Computed properties of AuNa2AsS4 (Pmn21)

AuNa2AsS4 was modelled from AgCu2PS4 (Pmn21) by replacing P by As, then replacing Cu by Na, then replacing Ag by Au.

How was it computed?
The geometry is from r2SCAN (VASP, 520 eV cutoff) under symmetry constraints. Single-point runs followed with the hybrid HSE06 (VASP). Values from PBEsol (GPAW) follow a separate relaxation.

Computing times, on virtual CPUs of a shared Intel Xeon server
Method | k-points | One run
r2SCAN (VASP) | 3×3×4 | not given
r2SCAN (GPAW) | 3×3×4 | 3 min on 6 CPUs
PBEsol (GPAW) | 3×3×4 | 3.3 min on 2 CPUs
mBJ (VASP) | 3×3×4 | not given
TASK (VASP) | 3×3×4 | not given
HSE03 (VASP) | 2×2×2 | not given
HSE06 (VASP) | 2×2×2 | not given
One run is the wall time to compute the 16-atom cell from scratch, at fixed geometry with those k-points, plus any analysis of its bands, orbitals and charges, which differs between methods.

An atom moved by 1.0 Å as the cell relaxed, so its bonds may not be those that it was built with. The formation energy's elemental references include the S8 molecule.

Where are the atoms?
The crystal is orthorhombic (Pmn21). Its primitive cell in fractional coordinates:
a, b, c = 7.688, 6.93, 7.008 Å; α, β, γ = 90°, 90°, 90°
As 0 0.22 0.4955
As 0.5 0.78 0.9955
S 0 0.9786 0.2999
S 0.5 0.0214 0.7999
S 0 0.1028 0.7781
S 0.5 0.8972 0.2781
S 0.2111 0.422 0.4119
S 0.2889 0.578 0.9119
S 0.7889 0.422 0.4119
S 0.7111 0.578 0.9119
Na 0.2428 0.8086 0.5697
Na 0.2572 0.1914 0.0697
Na 0.7572 0.8086 0.5697
Na 0.7428 0.1914 0.0697
Au 0 0.6532 0.955
Au 0.5 0.3468 0.455

What is known of its stability?
At 0 K, the machine-learned potential PET-OMat-S finds no imaginary vibration at the zone centre.

What does the calculation predict?
Property | r2SCAN | HSE06 | PBEsol
Band gap (eV) | 1.22 | 1.98 | 0.76
Formation energy (eV/atom) | −0.620 | n/a | −0.482
Volume per atom (Å³) | 23.34 | n/a | 22.91
Harmonic-mean electron mass (m_e) | 0.675 | n/a | 0.869

In r2SCAN the gap is direct; the valence edge is mainly S p; the conduction edge is mainly S p and As s.